Relaxed structures: YAlO3

In YAlO3, one Al atom in 8 was replaced by Zn, Ga or Sn. All runs used one cell of 40 atoms, in which the atoms and the lattice relaxed.

YAlO3 (Pnma), relaxed in HISS:
{"group": "Pnma", "cell": {"a": 5.312, "b": 7.332, "c": 5.154}, "sites": [["Al", "4a", 0, 0, 0], ["O", "4c", 0.0224, 0.75, 0.084], ["O", "8d", 0.2057, 0.5443, 0.7053], ["Y", "4c", 0.0547, 0.25, 0.4877]]}

Zn substituting for Al in YAlO3 (Pnma), 1 in 8, spin-polarized, relaxed in r2SCAN:
{"group": "P-1", "cell": {"a": 7.458, "b": 7.516, "c": 9.028, "alpha": 113.41, "beta": 113.55, "gamma": 92.22}, "sites": [["Al", "1c", 0, 0.5, 0], ["Al", "1d", 0.5, 0, 0], ["Al", "1e", 0.5, 0.5, 0], ["Al", "2i", 0.2505, 0.7509, 0.5008], ["Al", "2i", 0.2529, 0.2527, 0.5036], ["O", "2i", 0.023, 0.2297, 0.5469], ["O", "2i", 0.0258, 0.7121, 0.9503], ["O", "2i", 0.0959, 0.0679, 0.2601], ["O", "2i", 0.1814, 0.6604, 0.2527], ["O", "2i", 0.1835, 0.4778, 0.4558], ["O", "2i", 0.2303, 0.4292, 0.9565], ["O", "2i", 0.2841, 0.0759, 0.0511], ["O", "2i", 0.3188, 0.8454, 0.7503], ["O", "2i", 0.319, 0.0244, 0.5482], ["O", "2i", 0.4069, 0.4291, 0.7506], ["O", "2i", 0.4746, 0.772, 0.0436], ["O", "2i", 0.4776, 0.273, 0.4549], ["Y", "2i", 0.1473, 0.5888, 0.7497], ["Y", "2i", 0.1622, 0.1065, 0.7507], ["Y", "2i", 0.337, 0.4003, 0.251], ["Y", "2i", 0.3502, 0.9094, 0.2483], ["Zn", "1a", 0, 0, 0]]}

Zn substituting for Al in YAlO3 (Pnma), 1 in 8, spin-polarized, relaxed in PBEsol:
{"group": "P-1", "cell": {"a": 7.451, "b": 7.492, "c": 9.01, "alpha": 113.65, "beta": 113.17, "gamma": 92.38}, "sites": [["Al", "1c", 0, 0.5, 0], ["Al", "1d", 0.5, 0, 0], ["Al", "1e", 0.5, 0.5, 0], ["Al", "2i", 0.25, 0.7498, 0.5003], ["Al", "2i", 0.2507, 0.251, 0.5037], ["O", "2i", 0.0236, 0.8199, 0.5462], ["O", "2i", 0.0689, 0.5914, 0.2521], ["O", "2i", 0.0773, 0.764, 0.0514], ["O", "2i", 0.1653, 0.1953, 0.261], ["O", "2i", 0.2288, 0.5247, 0.5498], ["O", "2i", 0.2334, 0.025, 0.9471], ["O", "2i", 0.2729, 0.9773, 0.4542], ["O", "2i", 0.2739, 0.4727, 0.0451], ["O", "2i", 0.3429, 0.3192, 0.7507], ["O", "2i", 0.4289, 0.7271, 0.955], ["O", "2i", 0.4336, 0.9055, 0.7498], ["O", "2i", 0.4748, 0.6805, 0.4511], ["Y", "2i", 0.0847, 0.1491, 0.7491], ["Y", "2i", 0.1019, 0.6636, 0.7519], ["Y", "2i", 0.3984, 0.8378, 0.2505], ["Y", "2i", 0.4127, 0.3547, 0.2491], ["Zn", "1a", 0, 0, 0]]}

Zn substituting for Al in YAlO3 (Pnma), 1 in 8, spin-polarized, relaxed in r2SCAN+D3(BJ)-ATM:
{"group": "P-1", "cell": {"a": 7.44, "b": 7.498, "c": 9.01, "alpha": 113.41, "beta": 113.56, "gamma": 92.18}, "sites": [["Al", "1c", 0, 0.5, 0], ["Al", "1d", 0.5, 0, 0], ["Al", "1e", 0.5, 0.5, 0], ["Al", "2i", 0.2505, 0.751, 0.5008], ["Al", "2i", 0.2529, 0.2528, 0.5036], ["O", "2i", 0.0228, 0.2296, 0.5466], ["O", "2i", 0.0257, 0.7123, 0.9504], ["O", "2i", 0.0958, 0.0684, 0.2599], ["O", "2i", 0.1807, 0.6605, 0.2527], ["O", "2i", 0.1838, 0.478, 0.456], ["O", "2i", 0.2303, 0.4295, 0.9568], ["O", "2i", 0.284, 0.0758, 0.0509], ["O", "2i", 0.3188, 0.0244, 0.5479], ["O", "2i", 0.3192, 0.8454, 0.7503], ["O", "2i", 0.407, 0.4287, 0.7506], ["O", "2i", 0.4746, 0.7718, 0.0434], ["O", "2i", 0.4778, 0.2729, 0.455], ["Y", "2i", 0.1471, 0.5891, 0.7496], ["Y", "2i", 0.1618, 0.1067, 0.7507], ["Y", "2i", 0.3372, 0.4001, 0.251], ["Y", "2i", 0.3504, 0.9092, 0.2482], ["Zn", "1a", 0, 0, 0]]}

Zn substituting for Al in YAlO3 (Pnma), 1 in 8, spin-polarized, relaxed in HISS:
{"group": "P-1", "cell": {"a": 7.424, "b": 7.497, "c": 8.969, "alpha": 113.43, "beta": 113.52, "gamma": 92.38}, "sites": [["Al", "1c", 0, 0.5, 0], ["Al", "1d", 0.5, 0, 0], ["Al", "1e", 0.5, 0.5, 0], ["Al", "2i", 0.2507, 0.7514, 0.5014], ["Al", "2i", 0.2528, 0.2524, 0.503], ["O", "2i", 0.0229, 0.228, 0.5458], ["O", "2i", 0.0271, 0.7111, 0.9504], ["O", "2i", 0.0947, 0.0667, 0.2571], ["O", "2i", 0.1818, 0.6603, 0.2533], ["O", "2i", 0.1828, 0.4778, 0.4559], ["O", "2i", 0.2307, 0.4282, 0.9567], ["O", "2i", 0.2817, 0.0762, 0.0508], ["O", "2i", 0.3189, 0.846, 0.751], ["O", "2i", 0.3196, 0.0244, 0.5475], ["O", "2i", 0.4066, 0.4287, 0.7504], ["O", "2i", 0.4741, 0.7725, 0.0435], ["O", "2i", 0.4769, 0.2734, 0.4541], ["Y", "2i", 0.1484, 0.5876, 0.7495], ["Y", "2i", 0.1635, 0.1058, 0.7501], ["Y", "2i", 0.336, 0.4018, 0.2511], ["Y", "2i", 0.3498, 0.9092, 0.2485], ["Zn", "1a", 0, 0, 0]]}

Ga substituting for Al in YAlO3 (Pnma), 1 in 8, relaxed in r2SCAN:
{"group": "P-1", "cell": {"a": 7.458, "b": 7.458, "c": 9.038, "alpha": 113.56, "beta": 113.55, "gamma": 91.79}, "sites": [["Al", "1c", 0, 0.5, 0], ["Al", "1d", 0.5, 0, 0], ["Al", "1e", 0.5, 0.5, 0], ["Al", "2i", 0.2497, 0.7505, 0.4998], ["Al", "2i", 0.2501, 0.2507, 0.5013], ["Ga", "1a", 0, 0, 0], ["O", "2i", 0.0231, 0.3176, 0.5468], ["O", "2i", 0.0697, 0.0952, 0.256], ["O", "2i", 0.0714, 0.2804, 0.0488], ["O", "2i", 0.1561, 0.6811, 0.2503], ["O", "2i", 0.2284, 0.5237, 0.9557], ["O", "2i", 0.2295, 0.0229, 0.5464], ["O", "2i", 0.2723, 0.4782, 0.456], ["O", "2i", 0.2788, 0.9771, 0.0476], ["O", "2i", 0.3425, 0.8207, 0.7493], ["O", "2i", 0.4278, 0.406, 0.7501], ["O", "2i", 0.4322, 0.2284, 0.9562], ["O", "2i", 0.4776, 0.184, 0.4558], ["Y", "2i", 0.0916, 0.6452, 0.7495], ["Y", "2i", 0.1056, 0.1605, 0.7501], ["Y", "2i", 0.3989, 0.3427, 0.2518], ["Y", "2i", 0.4099, 0.8537, 0.2511]]}

Ga substituting for Al in YAlO3 (Pnma), 1 in 8, relaxed in PBEsol:
{"group": "P-1", "cell": {"a": 7.448, "b": 7.448, "c": 9.016, "alpha": 113.49, "beta": 113.46, "gamma": 92.03}, "sites": [["Al", "1c", 0, 0.5, 0], ["Al", "1d", 0.5, 0, 0], ["Al", "1e", 0.5, 0.5, 0], ["Al", "2i", 0.2497, 0.7505, 0.4997], ["Al", "2i", 0.2501, 0.2507, 0.5013], ["Ga", "1a", 0, 0, 0], ["O", "2i", 0.0239, 0.3198, 0.5484], ["O", "2i", 0.0669, 0.0943, 0.2561], ["O", "2i", 0.0738, 0.2816, 0.0507], ["O", "2i", 0.1569, 0.6833, 0.2503], ["O", "2i", 0.2278, 0.5243, 0.9542], ["O", "2i", 0.2289, 0.0236, 0.5479], ["O", "2i", 0.273, 0.4775, 0.4545], ["O", "2i", 0.2796, 0.9765, 0.0493], ["O", "2i", 0.3417, 0.8184, 0.7494], ["O", "2i", 0.43, 0.4069, 0.7501], ["O", "2i", 0.4301, 0.2275, 0.9547], ["O", "2i", 0.4767, 0.1818, 0.4542], ["Y", "2i", 0.0897, 0.646, 0.7496], ["Y", "2i", 0.1051, 0.1626, 0.7502], ["Y", "2i", 0.3997, 0.3408, 0.2519], ["Y", "2i", 0.4119, 0.8529, 0.2512]]}

Ga substituting for Al in YAlO3 (Pnma), 1 in 8, relaxed in r2SCAN+D3(BJ)-ATM:
{"group": "P-1", "cell": {"a": 7.441, "b": 7.442, "c": 9.02, "alpha": 113.58, "beta": 113.56, "gamma": 91.75}, "sites": [["Al", "1c", 0, 0.5, 0], ["Al", "1d", 0.5, 0, 0], ["Al", "1e", 0.5, 0.5, 0], ["Al", "2i", 0.2497, 0.7504, 0.4997], ["Al", "2i", 0.2501, 0.2507, 0.5013], ["Ga", "1a", 0, 0, 0], ["O", "2i", 0.023, 0.3174, 0.5466], ["O", "2i", 0.0701, 0.0951, 0.256], ["O", "2i", 0.0712, 0.2804, 0.0486], ["O", "2i", 0.1561, 0.6807, 0.2503], ["O", "2i", 0.2286, 0.5237, 0.9559], ["O", "2i", 0.2296, 0.0228, 0.5462], ["O", "2i", 0.2722, 0.4783, 0.4561], ["O", "2i", 0.2787, 0.9771, 0.0474], ["O", "2i", 0.3425, 0.8211, 0.7493], ["O", "2i", 0.4274, 0.4061, 0.7501], ["O", "2i", 0.4324, 0.2284, 0.9564], ["O", "2i", 0.4776, 0.1843, 0.456], ["Y", "2i", 0.0919, 0.6451, 0.7495], ["Y", "2i", 0.1058, 0.1603, 0.7501], ["Y", "2i", 0.3987, 0.3429, 0.2518], ["Y", "2i", 0.4097, 0.8539, 0.2512]]}

Ga substituting for Al in YAlO3 (Pnma), 1 in 8, relaxed in HISS:
{"group": "P-1", "cell": {"a": 7.428, "b": 7.429, "c": 8.985, "alpha": 113.55, "beta": 113.55, "gamma": 91.91}, "sites": [["Al", "1c", 0, 0.5, 0], ["Al", "1d", 0.5, 0, 0], ["Al", "1e", 0.5, 0.5, 0], ["Al", "2i", 0.2498, 0.7505, 0.4998], ["Al", "2i", 0.25, 0.2505, 0.501], ["Ga", "1a", 0, 0, 0], ["O", "2i", 0.023, 0.3184, 0.5467], ["O", "2i", 0.0693, 0.0954, 0.2557], ["O", "2i", 0.0718, 0.2801, 0.0486], ["O", "2i", 0.1559, 0.6814, 0.2504], ["O", "2i", 0.2285, 0.5244, 0.9556], ["O", "2i", 0.2286, 0.0228, 0.5463], ["O", "2i", 0.2731, 0.4782, 0.4559], ["O", "2i", 0.2784, 0.9763, 0.0473], ["O", "2i", 0.3429, 0.8203, 0.7493], ["O", "2i", 0.428, 0.4057, 0.75], ["O", "2i", 0.4314, 0.2284, 0.9562], ["O", "2i", 0.4775, 0.1831, 0.4557], ["Y", "2i", 0.0908, 0.6459, 0.7494], ["Y", "2i", 0.1048, 0.1615, 0.75], ["Y", "2i", 0.3996, 0.342, 0.2518], ["Y", "2i", 0.4109, 0.853, 0.2511]]}

Sn substituting for Al in YAlO3 (Pnma), 1 in 8, spin-polarized, relaxed in r2SCAN:
{"group": "P-1", "cell": {"a": 7.56, "b": 7.562, "c": 9.128, "alpha": 113.52, "beta": 113.15, "gamma": 92.36}, "sites": [["Al", "1c", 0, 0.5, 0], ["Al", "1d", 0.5, 0, 0], ["Al", "1e", 0.5, 0.5, 0], ["Al", "2i", 0.2467, 0.7505, 0.5008], ["Al", "2i", 0.2513, 0.2497, 0.5038], ["O", "2i", 0.0258, 0.2336, 0.5537], ["O", "2i", 0.026, 0.7011, 0.9431], ["O", "2i", 0.1004, 0.0597, 0.274], ["O", "2i", 0.1831, 0.4765, 0.4554], ["O", "2i", 0.1855, 0.6617, 0.2535], ["O", "2i", 0.2318, 0.4257, 0.959], ["O", "2i", 0.3058, 0.8436, 0.7481], ["O", "2i", 0.3063, 0.0876, 0.0649], ["O", "2i", 0.3224, 0.0239, 0.5543], ["O", "2i", 0.4044, 0.426, 0.7498], ["O", "2i", 0.4698, 0.7698, 0.0449], ["O", "2i", 0.4783, 0.2747, 0.4572], ["Sn", "1a", 0, 0, 0], ["Y", "2i", 0.1491, 0.5831, 0.7462], ["Y", "2i", 0.1693, 0.1095, 0.75], ["Y", "2i", 0.3463, 0.411, 0.2584], ["Y", "2i", 0.3592, 0.9098, 0.255]]}

Sn substituting for Al in YAlO3 (Pnma), 1 in 8, spin-polarized, relaxed in PBEsol:
{"group": "P-1", "cell": {"a": 7.545, "b": 7.548, "c": 9.105, "alpha": 113.42, "beta": 113.08, "gamma": 92.56}, "sites": [["Al", "1c", 0, 0.5, 0], ["Al", "1d", 0.5, 0, 0], ["Al", "1e", 0.5, 0.5, 0], ["Al", "2i", 0.2467, 0.7505, 0.5007], ["Al", "2i", 0.2512, 0.2498, 0.5035], ["O", "2i", 0.0254, 0.7002, 0.9405], ["O", "2i", 0.0263, 0.2333, 0.555], ["O", "2i", 0.0994, 0.0565, 0.2739], ["O", "2i", 0.1812, 0.4758, 0.4541], ["O", "2i", 0.1875, 0.6627, 0.2534], ["O", "2i", 0.231, 0.4242, 0.9579], ["O", "2i", 0.3038, 0.8432, 0.7483], ["O", "2i", 0.3076, 0.09, 0.0675], ["O", "2i", 0.3241, 0.0247, 0.5555], ["O", "2i", 0.4051, 0.4277, 0.7498], ["O", "2i", 0.4695, 0.7705, 0.0461], ["O", "2i", 0.4778, 0.2755, 0.456], ["Sn", "1a", 0, 0, 0], ["Y", "2i", 0.1496, 0.5817, 0.746], ["Y", "2i", 0.1711, 0.1096, 0.7501], ["Y", "2i", 0.3449, 0.412, 0.2586], ["Y", "2i", 0.3589, 0.9118, 0.2551]]}

Sn substituting for Al in YAlO3 (Pnma), 1 in 8, spin-polarized, relaxed in r2SCAN+D3(BJ)-ATM:
{"group": "P-1", "cell": {"a": 7.543, "b": 7.545, "c": 9.108, "alpha": 113.51, "beta": 113.17, "gamma": 92.34}, "sites": [["Al", "1c", 0, 0.5, 0], ["Al", "1d", 0.5, 0, 0], ["Al", "1e", 0.5, 0.5, 0], ["Al", "2i", 0.2468, 0.7506, 0.5008], ["Al", "2i", 0.2514, 0.2496, 0.5039], ["O", "2i", 0.0255, 0.2334, 0.5534], ["O", "2i", 0.0261, 0.7012, 0.9431], ["O", "2i", 0.1004, 0.0599, 0.274], ["O", "2i", 0.1833, 0.4765, 0.4556], ["O", "2i", 0.185, 0.6617, 0.2534], ["O", "2i", 0.2318, 0.4258, 0.9592], ["O", "2i", 0.3062, 0.0877, 0.0647], ["O", "2i", 0.3063, 0.8437, 0.7482], ["O", "2i", 0.3223, 0.0239, 0.5541], ["O", "2i", 0.4045, 0.4256, 0.7498], ["O", "2i", 0.4696, 0.7697, 0.0445], ["O", "2i", 0.4785, 0.2746, 0.4572], ["Sn", "1a", 0, 0, 0], ["Y", "2i", 0.149, 0.5831, 0.7461], ["Y", "2i", 0.1691, 0.1096, 0.7501], ["Y", "2i", 0.3464, 0.4109, 0.2583], ["Y", "2i", 0.3592, 0.9095, 0.2549]]}

Sn substituting for Al in YAlO3 (Pnma), 1 in 8, spin-polarized, relaxed in HISS:
{"group": "P-1", "cell": {"a": 7.529, "b": 7.531, "c": 9.074, "alpha": 113.56, "beta": 113.13, "gamma": 92.44}, "sites": [["Al", "1c", 0, 0.5, 0], ["Al", "1d", 0.5, 0, 0], ["Al", "1e", 0.5, 0.5, 0], ["Al", "2i", 0.2466, 0.7504, 0.5007], ["Al", "2i", 0.2511, 0.2495, 0.5036], ["O", "2i", 0.0256, 0.2329, 0.5536], ["O", "2i", 0.0272, 0.7018, 0.9441], ["O", "2i", 0.1005, 0.0594, 0.2736], ["O", "2i", 0.1824, 0.4763, 0.4552], ["O", "2i", 0.1859, 0.6612, 0.2537], ["O", "2i", 0.2319, 0.4252, 0.959], ["O", "2i", 0.3057, 0.8436, 0.748], ["O", "2i", 0.3058, 0.0872, 0.0646], ["O", "2i", 0.3231, 0.0237, 0.5541], ["O", "2i", 0.4039, 0.4261, 0.7496], ["O", "2i", 0.4698, 0.7699, 0.0451], ["O", "2i", 0.4781, 0.2753, 0.4571], ["Sn", "1a", 0, 0, 0], ["Y", "2i", 0.1495, 0.5824, 0.7463], ["Y", "2i", 0.17, 0.1087, 0.7497], ["Y", "2i", 0.3461, 0.4114, 0.2582], ["Y", "2i", 0.3584, 0.9105, 0.2552]]}
